Computed properties of SnCd3SeTe3 (R3m)

SnCd3SeTe3 was derived from PbCd3SeTe3 (R3m; itself made from Cd4SeTe3 by substitution) by replacing Pb by Sn.

Method
VASP relaxed the cell in r2SCAN, with PBE PAW potentials (Se, Cd, Sn_d, Te), a 450 eV cutoff, Gaussian smearing of 0.02 eV. That geometry also served for the hybrid HSE06 (VASP). A copy was also relaxed with PBEsol (VASP).

Computing times, on virtual CPUs of a shared Intel Xeon server
Method | k-points | One run
r2SCAN (VASP) | 7×7×7 | 2.9 min on 8 CPUs
PBEsol (VASP) | 7×7×7 | 3.8 min on 1 CPU
LAK (VASP) | 7×7×7 | 13 min on 2 CPUs
SCAN+rVV10 (VASP) | 7×7×7 | 7.5 min on 4 CPUs
PBE0 (VASP) | 4×4×4 | 8.1 min on 16 CPUs
HSE06 (VASP) | 4×4×4 | 8.6 min on 16 CPUs
One run is the wall time to compute the 8-atom cell from scratch, at fixed geometry with those k-points, plus any analysis of its bands, orbitals and charges, which differs between methods. Semilocal runs correct the energies, forces and stresses of HSE06 (VASP) for a coarse k-mesh, and a single run's time leaves them out.

A machine-learned potential finds that this structure, once disturbed, distorts and gains at least 11 meV per atom. Spin-orbit coupling is left out of the properties listed below, though the crystal holds Te. The HSE06 k-mesh is coarse, which can put its gap about 0.05 eV off.

Structure
The crystal is trigonal (R3m). Its primitive cell in extended XYZ format, in Å:
8
Lattice="2.3322 4.0395 0 -2.3322 4.0395 0 0 -2.693 15.3244" pbc="T T T"
Se 0 5.386 12.658
Cd 0 0 0.022
Cd 0 2.693 7.544
Cd 0 5.386 3.783
Te 0 0 8.492
Te 0 2.693 4.696
Te 0 5.386 0.929
Sn 0 0 11.68

Stability
At 0 K, the machine-learned potential PET-OMAD-S finds it unstable against strain.

Properties
Property | r2SCAN | HSE06 | PBEsol
Band gap (eV) | 0.68 | 0.98 | 0.21
Formation energy (eV/atom) | −0.446 | n/a | −0.304
Volume per atom (Å³) | 36.09 | n/a | 35.03
Harmonic-mean electron mass (m_e) | 0.154 | n/a | n/a
Harmonic-mean hole mass (m_e) | 1.46 | n/a | n/a

In r2SCAN the gap is indirect; the valence edge is mainly Se p, Te p and Sn s. PBE0 typically makes a semiconductor's gap 0.5 eV too wide. The hybrid PBE0 in the program VASP disagrees on the band gap, giving 1.61 eV.